Relaxed structures: Nb4MoGe3

Films of Nb4MoGe3 with (101) faces were cut to different thicknesses. Each has the bulk's composition, and bare surfaces. Indices refer to the conventional cell of the ordered crystal (I4/mcm). The in-plane lattice was held at the bulk's, and all atoms relaxed.

The (101) surface of Nb4MoGe3 (I4/mcm), 4.5 Å film, relaxed in r2SCAN:
16
Lattice="7.5937 0.0009 0 -0.8559 7.5453 0 0 0 16.8235" pbc="T T F"
Ge 2.857 0.067 6.718
Ge 4.971 4.904 6.98
Ge 6.577 1.228 7.067
Nb 4.195 2.384 7.251
Nb 1.413 2.17 7.385
Mo 2.334 5.015 7.434
Nb -0.371 6.638 7.51
Nb 4.076 6.984 8.351
Nb 6.828 3.623 8.472
Nb 3.682 3.968 9.313
Nb 2.753 0.89 9.439
Mo 0.977 5.591 9.39
Nb -0.028 0.677 9.572
Ge 5.183 1.834 9.757
Ge 5.934 5.703 9.844
Ge 1.31 2.993 10.105

The (101) surface of Nb4MoGe3 (I4/mcm), 4.5 Å film, relaxed in PBEsol:
16
Lattice="7.5417 -0.0001 0 -0.851 7.4935 0 0 0 16.8235" pbc="T T F"
Ge 2.841 0.062 6.716
Ge 4.951 4.882 6.993
Ge 6.525 1.21 7.074
Nb 4.155 2.364 7.269
Nb 1.408 2.169 7.393
Mo 2.325 4.965 7.439
Nb -0.364 6.576 7.51
Nb 4.037 6.938 8.364
Nb 6.792 3.595 8.46
Nb 3.651 3.957 9.314
Nb 2.729 0.87 9.43
Mo 0.962 5.567 9.385
Nb -0.017 0.675 9.555
Ge 5.154 1.829 9.75
Ge 5.877 5.651 9.831
Ge 1.297 2.977 10.107

The (101) surface of Nb4MoGe3 (I4/mcm), 6.8 Å film, relaxed in r2SCAN:
24
Lattice="7.5937 0.0009 0 -0.8559 7.5453 0 0 0 19.0854" pbc="T T F"
Nb 1.118 2.186 6.766
Ge 6.233 1.141 6.963
Ge 4.607 4.871 7.063
Nb -0.695 6.432 7.248
Mo 2.032 4.718 7.31
Ge 1.675 7.518 7.512
Nb 3.806 2.381 7.619
Nb 6.836 3.656 8.06
Nb 3.998 7.006 8.688
Nb 0.303 0.754 9.272
Ge 1.619 3.113 9.288
Ge 5.481 1.946 9.543
Mo 1.285 5.75 9.543
Nb 4.025 4.212 9.814
Ge 6.221 5.786 9.797
Nb 3.083 1.042 10.397
Nb 7.028 3.485 11.025
Nb 6.102 0.331 11.466
Ge 2.998 6.337 11.573
Nb 2.186 3.86 11.838
Mo 0.175 6.376 11.775
Ge 0.893 1.406 12.023
Ge 4.597 2.602 12.122
Nb 5.356 5.183 12.319

The (101) surface of Nb4MoGe3 (I4/mcm), 6.8 Å film, relaxed in PBEsol:
24
Lattice="7.5417 -0.0001 0 -0.851 7.4935 0 0 0 19.0854" pbc="T T F"
Nb 1.114 2.172 6.78
Ge 6.185 1.128 6.977
Ge 4.586 4.838 7.074
Mo 2.028 4.697 7.336
Nb -0.693 6.384 7.262
Ge 1.663 7.467 7.534
Nb 3.775 2.362 7.621
Nb 6.794 3.624 8.069
Nb 3.974 6.949 8.692
Nb 0.301 0.752 9.272
Ge 1.61 3.085 9.291
Ge 5.437 1.925 9.543
Mo 1.275 5.71 9.543
Nb 4 4.182 9.813
Ge 6.171 5.747 9.795
Nb 3.053 1.038 10.393
Nb 6.972 3.465 11.016
Nb 6.059 0.323 11.465
Ge 2.977 6.294 11.551
Mo 0.183 6.344 11.75
Nb 2.167 3.831 11.824
Ge 0.886 1.408 12.011
Ge 4.56 2.578 12.109
Nb 5.319 5.151 12.305

The (101) surface of Nb4MoGe3 (I4/mcm), 9.0 Å film, relaxed in r2SCAN:
32
Lattice="7.5937 0.0009 0 -0.8559 7.5453 0 0 0 21.3472" pbc="T T F"
Ge 6.289 1.153 6.93
Nb 1.154 2.1 6.894
Ge 4.639 4.888 6.969
Mo 2.057 4.735 7.319
Nb -0.678 6.445 7.324
Ge 1.76 7.493 7.449
Nb 3.885 2.428 7.584
Nb 6.808 3.689 8.101
Nb 4.088 6.974 8.63
Nb 0.301 0.777 9.325
Ge 1.59 3.152 9.331
Ge 5.52 1.909 9.538
Mo 1.231 5.73 9.458
Nb 4.051 4.238 9.684
Ge 6.203 5.842 9.989
Nb 3.055 1.043 10.191
Nb 6.992 3.548 11.156
Ge 2.988 6.294 11.358
Nb 5.996 0.353 11.663
Ge 4.527 2.682 11.809
Mo 0.366 6.406 11.89
Ge 0.864 1.439 12.016
Nb 2.153 3.814 12.022
Nb 5.103 5.163 12.717
Nb 3.24 0.902 13.246
Nb 6.162 2.164 13.764
Ge -0.162 4.642 13.898
Nb 2.276 5.691 14.023
Mo -0.46 7.401 14.028
Ge 3.758 3.439 14.417
Ge 4.552 7.248 14.379
Nb 1.3 2.49 14.453

The (101) surface of Nb4MoGe3 (I4/mcm), 9.0 Å film, relaxed in PBEsol:
32
Lattice="7.5417 -0.0001 0 -0.851 7.4935 0 0 0 21.3472" pbc="T T F"
Nb 1.145 2.098 6.898
Ge 6.234 1.136 6.953
Ge 4.609 4.858 6.995
Mo 2.044 4.699 7.342
Nb -0.681 6.394 7.342
Ge 1.738 7.445 7.486
Nb 3.841 2.407 7.599
Nb 6.766 3.657 8.111
Nb 4.057 6.927 8.652
Nb 0.303 0.769 9.333
Ge 1.581 3.123 9.342
Ge 5.479 1.894 9.539
Mo 1.223 5.692 9.474
Nb 4.023 4.209 9.698
Ge 6.153 5.802 9.99
Nb 3.03 1.036 10.21
Nb 6.947 3.523 11.137
Ge 2.974 6.25 11.357
Nb 5.955 0.349 11.649
Ge 4.498 2.665 11.808
Mo 0.362 6.36 11.873
Ge 0.855 1.435 12.005
Nb 2.133 3.79 12.015
Nb 5.07 5.125 12.695
Nb 3.212 0.902 13.236
Nb 6.137 2.151 13.748
Ge -0.153 4.607 13.861
Nb 2.266 5.658 14.006
Mo -0.459 7.354 14.005
Nb 1.291 2.46 14.45
Ge 3.744 3.423 14.395
Ge 4.517 7.194 14.352

The (101) surface of Nb4MoGe3 (I4/mcm), 11.3 Å film, relaxed in r2SCAN:
40
Lattice="7.5937 0.0009 0 -0.8559 7.5453 0 0 0 23.6091" pbc="T T F"
Nb 1.132 2.135 6.821
Ge 6.257 1.153 6.935
Ge 4.627 4.883 6.974
Mo 2.047 4.709 7.288
Nb -0.713 6.456 7.307
Ge 1.707 7.516 7.492
Nb 3.849 2.417 7.581
Nb 6.812 3.684 8.075
Nb 4.045 6.967 8.634
Nb 0.301 0.763 9.328
Ge 1.591 3.129 9.285
Ge 5.507 1.884 9.514
Mo 1.237 5.732 9.457
Nb 4.029 4.22 9.695
Ge 6.194 5.835 9.935
Nb 3.016 1.054 10.256
Nb 7.022 3.53 11.056
Ge 2.973 6.303 11.411
Nb 5.982 0.339 11.672
Ge 4.562 2.641 11.805
Mo 0.376 6.457 11.805
Nb 2.114 3.792 11.937
Ge 0.786 1.475 12.199
Nb 5.168 5.186 12.553
Nb 3.16 0.926 13.354
Ge -0.042 4.622 13.674
Nb 6.191 2.289 13.915
Ge 3.703 3.494 14.095
Mo -0.441 7.23 14.152
Nb 2.321 5.74 14.282
Ge 4.527 7.29 14.324
Nb 1.325 2.614 14.975
Nb 5.345 4.995 15.534
Nb 4.42 1.907 16.028
Ge 2.134 0.353 16.117
Mo 6.901 0.375 16.321
Nb 0.498 5.375 16.302
Ge 6.782 2.958 16.635
Ge 2.892 4.157 16.675
Nb 3.59 6.721 16.788

The (101) surface of Nb4MoGe3 (I4/mcm), 11.3 Å film, relaxed in PBEsol:
40
Lattice="7.5417 -0.0001 0 -0.851 7.4935 0 0 0 23.6091" pbc="T T F"
Nb 1.126 2.124 6.839
Ge 6.205 1.135 6.962
Ge 4.6 4.855 7.007
Mo 2.033 4.68 7.324
Nb -0.708 6.406 7.334
Ge 1.694 7.467 7.529
Nb 3.812 2.399 7.598
Nb 6.772 3.651 8.093
Nb 4.017 6.92 8.665
Nb 0.301 0.757 9.344
Ge 1.581 3.102 9.305
Ge 5.465 1.87 9.523
Mo 1.23 5.695 9.477
Nb 4 4.192 9.71
Ge 6.145 5.791 9.945
Nb 2.991 1.046 10.279
Nb 6.974 3.505 11.056
Ge 2.961 6.259 11.415
Nb 5.946 0.338 11.67
Ge 4.534 2.626 11.805
Mo 0.372 6.412 11.805
Nb 2.101 3.771 11.939
Ge 0.779 1.473 12.194
Nb 5.132 5.15 12.553
Nb 3.138 0.914 13.33
Ge -0.044 4.584 13.664
Nb 6.15 2.272 13.899
Ge 3.678 3.466 14.087
Mo -0.437 7.183 14.132
Nb 2.303 5.703 14.265
Ge 4.489 7.24 14.305
Nb 1.317 2.597 14.944
Nb 5.3 4.966 15.516
Nb 4.39 1.883 16.011
Ge 2.122 0.351 16.08
Mo 6.857 0.373 16.285
Nb 0.489 5.337 16.275
Ge 6.741 2.944 16.602
Ge 2.864 4.119 16.647
Nb 3.568 6.677 16.77
